Computed properties of BaGa2Si2 (Cmcm)

The starting structure is a calculated one from the Alexandria database (agm002186220).

How was it computed?
Structure relaxed by r2SCAN in our DFT code. Relaxed separately: PBEsol (our DFT code) and the machine-learned potential MACE-MPA-0.

Computing times, on virtual CPUs of a shared AMD EPYC server
Method | k-points | One run
r2SCAN (our DFT code) | 8×8×3 | 69 s on 1 CPU
r2SCAN (GPAW) | 8×8×3 | not given
PBEsol (our DFT code) | 8×8×3 | 56 s on 1 CPU
v2-sregTM (VASP) | 8×8×3 | not given
r2SCAN+SOC (our DFT code) | 8×8×3 | 71 s on 2 CPUs
HSE06 (our DFT code) | 8×8×3 | 46 s on 6 CPUs
MACE-MPA-0 | n/a | under 1 s on 1 CPU
One run is the wall time to compute the 10-atom cell from scratch, at fixed geometry with those k-points, plus any analysis of its bands, orbitals and charges, which differs between methods.

The density of states is a broadened average over interpolated bands, and can be 20% or more from the value at the Fermi level itself.

Where are the atoms?
data_BaGa2Si2
_symmetry_space_group_name_H-M 'Cmcm'
_symmetry_Int_Tables_number 63
_cell_length_a 4.282
_cell_length_b 10.744
_cell_length_c 9.972
_cell_angle_alpha 90
_cell_angle_beta 90
_cell_angle_gamma 90
loop_
_atom_site_label
_atom_site_fract_x
_atom_site_fract_y
_atom_site_fract_z
Si1 0 0.2003 0.129
Ga1 0 0.616 0.0336
Ba1 0 0.0855 0.75

What is known of its stability?
At 0 K, PBEsol finds no imaginary vibration at the zone centre.

What does the calculation predict?
Property | r2SCAN | PBEsol | MACE-MPA-0
Formation energy (eV/atom) | −0.383 | −0.368 | −0.310
Volume per atom (Å³) | 22.94 | 22.25 | 23.16
Bulk modulus (GPa) | n/a | 59 | 54
Density of states at E_F (states/eV per atom) | 0.13 | 0.18 | n/a
Shear modulus (GPa) | n/a | 34 | 27
Debye temperature from elasticity (K) | n/a | 310 | 278
Highest phonon at Γ (cm⁻¹) | n/a | 382 | 344

It has no band gap in r2SCAN, and the states at the Fermi level are mainly Ga p and Si p. It has none in HSE06 either.